Relaxed structures: GaAlBN3

Hydrostatic pressure was applied to GaAlBN3. The atoms and the lattice relaxed at each pressure.

GaAlBN3 (P3m1), unstable to distortion according to a learned potential, relaxed in PBEsol:
{"group": "P3m1", "cell": {"a": 2.964, "c": 7.303}, "sites": [["Al", "1b", "1/3", "2/3", 0.3176], ["B", "1a", 0, 0, 0.0151], ["Ga", "1c", "2/3", "1/3", 0.6796], ["N", "1a", 0, 0, 0.2223], ["N", "1b", "1/3", "2/3", 0.5711], ["N", "1c", "2/3", "1/3", 0.9442]]}

GaAlBN3 (P3m1), at 2.5 GPa, relaxed in PBEsol:
{"group": "P3m1", "cell": {"a": 2.952, "c": 7.283}, "sites": [["Al", "1b", "1/3", "2/3", 0.3178], ["B", "1a", 0, 0, 0.0148], ["Ga", "1c", "2/3", "1/3", 0.6798], ["N", "1a", 0, 0, 0.2222], ["N", "1b", "1/3", "2/3", 0.571], ["N", "1c", "2/3", "1/3", 0.9443]]}

GaAlBN3 (P3m1), at 5 GPa, relaxed in PBEsol:
{"group": "P3m1", "cell": {"a": 2.94, "c": 7.263}, "sites": [["Al", "1b", "1/3", "2/3", 0.3179], ["B", "1a", 0, 0, 0.0146], ["Ga", "1c", "2/3", "1/3", 0.6801], ["N", "1a", 0, 0, 0.2221], ["N", "1b", "1/3", "2/3", 0.5709], ["N", "1c", "2/3", "1/3", 0.9444]]}

GaAlBN3 (P3m1), at 7.5 GPa, relaxed in PBEsol:
{"group": "P3m1", "cell": {"a": 2.929, "c": 7.245}, "sites": [["Al", "1b", "1/3", "2/3", 0.318], ["B", "1a", 0, 0, 0.0144], ["Ga", "1c", "2/3", "1/3", 0.6803], ["N", "1a", 0, 0, 0.2221], ["N", "1b", "1/3", "2/3", 0.5708], ["N", "1c", "2/3", "1/3", 0.9444]]}

GaAlBN3 (P3m1), at 10 GPa, relaxed in PBEsol:
{"group": "P3m1", "cell": {"a": 2.918, "c": 7.227}, "sites": [["Al", "1b", "1/3", "2/3", 0.3181], ["B", "1a", 0, 0, 0.0141], ["Ga", "1c", "2/3", "1/3", 0.6806], ["N", "1a", 0, 0, 0.222], ["N", "1b", "1/3", "2/3", 0.5707], ["N", "1c", "2/3", "1/3", 0.9445]]}
